Computed properties of Ge3Sn2S5Se5 (P3m1)

Ge3Sn2S5Se5 was modelled from Hf3Sn2S5Se5 (P3m1; itself made from HfS2 by substitution) by replacing Hf by Ge.

Structure relaxed by r2SCAN+D3(BJ) in our DFT code. Also run on that structure: the hybrid HSE06+D3(BJ) (VASP). Relaxed separately: rVV10 (our DFT code).

Computing times, on virtual CPUs of a shared AMD EPYC server
Method | k-points | One run
r2SCAN+D3(BJ) (our DFT code) | 9×9×1 | 1.8 min on 1 CPU
rVV10 (our DFT code) | 9×9×1 | 66 s on 1 CPU
r2SCAN+rVV10 (our DFT code) | 9×9×1 | 65 s on 2 CPUs
HSE06+D3(BJ) (VASP) | 8×8×1 | not given
HSE06+D3(BJ) (our DFT code) | 9×9×1 | 1.9 min on 6 CPUs
One run is the wall time to compute the 15-atom cell from scratch, at fixed geometry with those k-points, plus any analysis of its bands, orbitals and charges, which differs between methods. HSE06+D3(BJ) (VASP) takes its exact exchange from every second k-point along each axis.

The formation energy's elemental references include the S8 molecule.

The crystal is trigonal (P3m1). Its primitive cell in POSCAR format:
Ge3Sn2S5Se5
1.0
3.6014 0 0
-1.8007 3.1189 0
0 0 30.1937
S Se Sn Ge
5 5 2 3
Direct
0.6667 0.3333 0.1452
0.3333 0.6667 0.0454
0.6667 0.3333 0.3512
0.6667 0.3333 0.9574
0.3333 0.6667 0.8575
0.3333 0.6667 0.2489
0.6667 0.3333 0.5494
0.3333 0.6667 0.4446
0.6667 0.3333 0.7538
0.3333 0.6667 0.6479
0 0 0.1945
0 0 0.8083
0 0 0.0014
0 0 0.3957
0 0 0.5987

Sn has 3 S at 2.56 and 3 Se at 2.65 Å.

Property | r2SCAN+D3(BJ) | HSE06+D3(BJ) | rVV10
Band gap (eV) | 0.13 | 0.51 | 0.00
Formation energy (eV/atom) | −0.326 | n/a | −0.235
Volume per atom (Å³) | 22.61 | n/a | 23.36
Bulk modulus (GPa) | n/a | n/a | 36
Shear modulus (GPa) | n/a | n/a | 16
Highest TO phonon at Γ (cm⁻¹) | 370 | n/a | 333

At 0 K, r2SCAN+D3(BJ) finds no imaginary vibration at the zone centre.